Sr2CdAuZn4 (Pm)

Sr2CdAuZn4 was modelled from CaAuZn2 (Cmcm) by replacing 50% of the Au by Cd in an ordered pattern, then replacing Ca by Sr.

Method
The geometry is from r2SCAN (VASP, 520 eV cutoff) under symmetry constraints. Values from PBEsol (VASP) and the machine-learned potential PET-MAD-S 1.6 follow a separate relaxation.

Computing times, on virtual CPUs of a shared Intel Xeon server
Method | k-points | One run
r2SCAN (VASP) | 9×6×8 | not given
r2SCAN (GPAW) | 9×6×8 | 8.3 min on 8 CPUs
PBEsol (VASP) | 9×6×8 | not given
rMS-RPBEl (VASP) | 9×6×8 | not given
PET-MAD-S 1.6 | n/a | under 1 s on 1 CPU
One run is the wall time to compute the 8-atom cell from scratch, at fixed geometry with those k-points, plus any analysis of its bands, orbitals and charges, which differs between methods.

To within 0.02 Å, the relaxed crystal has the higher symmetry Amm2. In a test of crystals so near a higher symmetry, about one in twenty had stopped over 1 meV per atom short of its minimum. The density of states is a broadened average over interpolated bands, and can be 20% or more from the value at the Fermi level itself.

Structure
The crystal is monoclinic (Pm). Its primitive cell in fractional coordinates:
a, b, c = 4.795, 6.877, 5.863 Å; α, β, γ = 90°, 114.1°, 90°
Sr 0.0955 0.25 0.1906
Sr 0.9041 0.75 0.8084
Zn 0.3845 0.0659 0.7698
Zn 0.618 0.9325 0.2357
Zn 0.618 0.5675 0.2357
Zn 0.3845 0.4341 0.7698
Cd 0.7951 0.25 0.5901
Au 0.2002 0.75 0.3999

Properties
Property | Method and value
Formation energy (eV/atom) | r2SCAN gives −0.321, PBEsol gives −0.289, PET-MAD-S 1.6 gives −0.340
Volume per atom (Å³) | r2SCAN gives 22.06, PBEsol gives 21.31, PET-MAD-S 1.6 gives 22.01
Bulk modulus (GPa) | PET-MAD-S 1.6 gives 48
Density of states at E_F (states/eV per atom) | r2SCAN gives 0.53, PBEsol gives 0.56

It has no band gap in r2SCAN.

Stability
At 0 K, PET-MAD-S 1.6 finds a vibration that is very soft or unstable.